Relaxed structures: Cu2ZnGeS2Se2

In Cu2ZnGeS2Se2, every Ge atom was replaced by Ti or Pb. Each began in the structure of Cu2ZnGeS2Se2, and the atoms and the lattice relaxed within its symmetry.

Cu2ZnGeS2Se2 (Fmm2), relaxed in r2SCAN+SOC (our DFT code):
{"group": "Fmm2", "cell": {"a": 7.619, "b": 7.725, "c": 10.92}, "sites": [["Cu", "8b", 0.25, 0.25, 0.0022], ["Ge", "4a", 0, 0, 0.736], ["S", "8d", 0.2405, 0, 0.6108], ["Se", "8c", 0, 0.2467, 0.8669], ["Zn", "4a", 0, 0, 0.231]]}

Cu2ZnGeS2Se2 (Fmm2), relaxed in B3LYP (VASP):
{"group": "Fmm2", "cell": {"a": 7.772, "b": 7.888, "c": 11.231}, "sites": [["Cu", "8b", 0.25, 0.25, 0.0012], ["Ge", "4a", 0, 0, 0.7357], ["S", "8d", 0.238, 0, 0.6138], ["Se", "8c", 0, 0.2439, 0.864], ["Zn", "4a", 0, 0, 0.2327]]}

Cu2ZnGeS2Se2 (Fmm2), relaxed in optB88-vdW (CP2K):
{"group": "Fmm2", "cell": {"a": 7.74, "b": 7.86, "c": 11.132}, "sites": [["Cu", "8b", 0.25, 0.25, 0.0026], ["Ge", "4a", 0, 0, 0.7365], ["S", "8d", 0.2416, 0, 0.6103], ["Se", "8c", 0, 0.2482, 0.8671], ["Zn", "4a", 0, 0, 0.23]]}

Cu2ZnTiS2Se2 (Fmm2), relaxed in r2SCAN+SOC (our DFT code):
{"group": "Fmm2", "cell": {"a": 7.745, "b": 7.768, "c": 10.8}, "sites": [["Cu", "8b", 0.25, 0.25, 0.0029], ["S", "8d", 0.2496, 0, 0.6118], ["Se", "8c", 0, 0.2433, 0.8669], ["Ti", "4a", 0, 0, 0.7284], ["Zn", "4a", 0, 0, 0.2349]]}

Cu2ZnTiS2Se2 (Fmm2), relaxed in B3LYP (VASP):
{"group": "Fmm2", "cell": {"a": 7.871, "b": 7.918, "c": 11.126}, "sites": [["Cu", "8b", 0.25, 0.25, 0.0021], ["S", "8d", 0.2445, 0, 0.6154], ["Se", "8c", 0, 0.2409, 0.8632], ["Ti", "4a", 0, 0, 0.7304], ["Zn", "4a", 0, 0, 0.2347]]}

Cu2ZnPbS2Se2 (Fmm2), relaxed in optB88-vdW (CP2K):
{"group": "Fmm2", "cell": {"a": 8.109, "b": 8.136, "c": 11.351}, "sites": [["Cu", "8b", 0.25, 0.25, 0.0008], ["Pb", "4a", 0, 0, 0.7385], ["S", "8d", 0.23, 0, 0.0997], ["Se", "8c", 0, 0.2244, 0.3792], ["Zn", "4a", 0, 0, 0.2286]]}

Cu2ZnPbS2Se2 (Fmm2), held on the lattice of Cu2ZnGeS2Se2, relaxed in r2SCAN (our DFT code):
{"group": "Fmm2", "cell": {"a": 7.62, "b": 7.724, "c": 10.919}, "sites": [["Cu", "8b", 0.25, 0.25, 0.0014], ["Pb", "4a", 0, 0, 0.7397], ["S", "8d", 0.2329, 0, 0.0996], ["Se", "8c", 0, 0.224, 0.3783], ["Zn", "4a", 0, 0, 0.2283]]}

Cu2ZnPbS2Se2 (Fmm2), held on the lattice of Cu2ZnGeS2Se2, relaxed in PBEsol (our DFT code):
{"group": "Fmm2", "cell": {"a": 7.586, "b": 7.687, "c": 10.822}, "sites": [["Cu", "8b", 0.25, 0.25, 0.0015], ["Pb", "4a", 0, 0, 0.7403], ["S", "8d", 0.232, 0, 0.0983], ["Se", "8c", 0, 0.2217, 0.3797], ["Zn", "4a", 0, 0, 0.2275]]}

Cu2ZnPbS2Se2 (Fmm2), held on the lattice of Cu2ZnGeS2Se2, relaxed in r2SCAN+SOC (our DFT code):
{"group": "Fmm2", "cell": {"a": 7.618, "b": 7.724, "c": 10.92}, "sites": [["Cu", "8b", 0.25, 0.25, 0.0015], ["Pb", "4a", 0, 0, 0.7399], ["S", "8d", 0.2338, 0, 0.0998], ["Se", "8c", 0, 0.2247, 0.3779], ["Zn", "4a", 0, 0, 0.2281]]}

Cu2ZnPbS2Se2 (Fmm2), held on the lattice of Cu2ZnGeS2Se2, relaxed in HSE06 (our DFT code):
{"group": "Fmm2", "cell": {"a": 7.645, "b": 7.768, "c": 11.017}, "sites": [["Cu", "8b", 0.25, 0.25, 0.0014], ["Pb", "4a", 0, 0, 0.7408], ["S", "8d", 0.2397, 0, 0.1027], ["Se", "8c", 0, 0.2286, 0.375], ["Zn", "4a", 0, 0, 0.2274]]}
